Relaxed structures: Pb2SSe

In Pb2SSe, a fraction x of the Pb atoms was replaced by Cd. Every composition used one cell of 8 atoms with 4 of these sites, and the atoms and the lattice relaxed.

CdPb3S2Se2 (I4/mmm), unstable to distortion according to a learned potential, relaxed in PBEsol (VASP):
{"group": "I4/mmm", "cell": {"a": 5.906, "c": 11.756}, "sites": [["Cd", "2a", 0, 0, 0], ["Pb", "2b", 0, 0, 0.5], ["Pb", "4d", 0, 0.5, 0.25], ["S", "4e", 0, 0, 0.233], ["Se", "4c", 0, 0.5, 0]]}

CdPbSSe (I-4m2), unstable to distortion according to a learned potential, relaxed in r2SCAN (VASP):
{"group": "I-4m2", "cell": {"a": 5.937, "c": 11.371}, "sites": [["Cd", "2a", 0, 0, 0], ["Cd", "2d", 0, 0.5, 0.75], ["Pb", "2b", 0, 0, 0.5], ["Pb", "2c", 0, 0.5, 0.25], ["S", "4e", 0, 0, 0.235], ["Se", "4f", 0, 0.5, 0.5149]]}

CdPbSSe (I-4m2), unstable to distortion according to a learned potential, relaxed in PBEsol (VASP):
{"group": "I-4m2", "cell": {"a": 5.861, "c": 11.275}, "sites": [["Cd", "2a", 0, 0, 0], ["Cd", "2d", 0, 0.5, 0.75], ["Pb", "2b", 0, 0, 0.5], ["Pb", "2c", 0, 0.5, 0.25], ["S", "4e", 0, 0, 0.2357], ["Se", "4f", 0, 0.5, 0.5144]]}

Cd3PbS2Se2 (I4/mmm), unstable to distortion according to a learned potential, relaxed in PBEsol (VASP):
{"group": "I4/mmm", "cell": {"a": 5.661, "c": 11.249}, "sites": [["Cd", "2a", 0, 0, 0], ["Cd", "4d", 0, 0.5, 0.25], ["Pb", "2b", 0, 0, 0.5], ["S", "4c", 0, 0.5, 0], ["Se", "4e", 0, 0, 0.2376]]}

Cd2SSe (P4/mmm), relaxed in r2SCAN (VASP):
{"group": "P4/mmm", "cell": {"a": 3.947, "c": 5.575}, "sites": [["Cd", "1a", 0, 0, 0], ["Cd", "1d", 0.5, 0.5, 0.5], ["S", "1b", 0, 0, 0.5], ["Se", "1c", 0.5, 0.5, 0]]}
